Magnetic moments of NaMgMnF6 (C2/c)

The starting structure is that of LiCaNiF6 (P-31c), with Ni replaced by Mn, Ca replaced by Mg, and Li replaced by Na.

Method
VASP relaxed the atoms and the lattice in PBE+U, with PBE PAW potentials (F, Na_pv, Mg, Mn_pv), a 520 eV cutoff, Gaussian smearing of 0.05 eV, U = 3.9 eV on Mn d and 5×5×3 k-points along the computed cell's own vectors. r2SCAN was run once at that geometry, with no U, from the same starting spins. The spins are collinear and spin–orbit coupling is left out, so no moment has an orbital part. An atom's moment is the part within a sphere round it, so the atoms' moments needn't add up to the cell's. In a test, such moments on V to Ni lay typically 0.2 to 0.4 μB from measured ordered moments. In a test, a search of spin orders like the one below ended with antiparallel spins for three in four known antiferromagnets, and with parallel ones for seven in eight ferromagnets.

Computing times, on virtual CPUs of a shared server
Method | k-points | Work | Runs | Total CPU time
PBE+U (VASP) | 5×5×3 | 1 cell of 18 atoms, relaxed | 18 | 7.9 h
r2SCAN (VASP) | 5×5×3 | 1 cell of 18 atoms, fixed geometry | 1 | 59 min
A total includes any relaxation, mostly from another method's geometry, and further runs for band edges, spin states, other properties or references, whose cells and meshes can differ.

The PBE+U formation energy is against the pure elements, each relaxed by the same method but with no U on Mn. It includes the fitted corrections of Wang et al. (2021) that the Materials Project uses: −0.462 eV for each F and −1.668 eV for each Mn. In a test on known compounds, such values lay typically 0.05 eV per atom from measured enthalpies, and over 0.18 in one case of ten. It doesn't show whether the crystal is stable against other compounds.

Structure
The crystal is monoclinic (C2/c). Its 18-atom cell in fractional coordinates:
a, b, c = 5.395, 5.283, 8.97 Å; α, β, γ = 89.2°, 91.57°, 120.71°
F 0.3535 0.0462 0.127
F 0.6748 0.7121 0.6187
F 0.305 0.9491 0.627
F 0.047 0.3523 0.6272
F 0.9508 0.6429 0.3709
F 0.9603 0.2832 0.1187
F 0.6923 0.6429 0.1272
F 0.6929 0.0462 0.371
F 0.0375 0.7121 0.8794
F 0.3231 0.2832 0.3794
F 0.6443 0.9491 0.871
F 0.3055 0.3523 0.8709
Na 0.3254 0.6506 0.249
Na 0.6724 0.3446 0.749
Mg 0.9989 0.9976 0.999
Mg 0.9989 0.9976 0.499
Mn 0.3312 0.6622 0.749
Mn 0.6667 0.3331 0.249

Spin moments in μB, in the same order of atoms:
PBE+U: 0.00 0.04 0.00 0.00 0.00 0.04 0.00 0.00 0.04 0.04 0.00 0.00 0.00 0.00 0.00 0.00 3.82 3.82
r2SCAN: 0.01 0.06 0.01 0.01 0.01 0.06 0.01 0.01 0.06 0.06 0.01 0.01 0.00 0.00 0.00 0.00 3.74 3.74

Results
Net spin moment of the 18-atom cell: PBE+U gives 8.00 μB, r2SCAN gives 8.00 μB
Formation energy: PBE+U gives −3.160 eV/atom
Volume: PBE+U gives 12.21 Å³ per atom

In PBE+U the state given has parallel spins, and a gap at the computed k-points. Its spins started with sizes of 5 μB on Mn. The crystal was first relaxed from a start with parallel spins, and one other pattern of signs was then tried at that geometry. The first state was taken further. The other had antiparallel spins that cancel, and lay 33 meV per atom of Mn above it. An order that wasn't tried may lie lower. While the symmetry was kept, the lowest of these states had partly filled d levels and no gap. So it was relaxed again with no symmetry, which lets the d orbitals fill otherwise. That lowered it by 50 meV per atom, and gave the structure and values here. The orders weren't compared again. Any distortions of under 0.02 Å were then averaged out. The crystal started in the space group P-31c and ended in C2/c. That change may belong to this one state at 0 K, and need not be seen in a sample.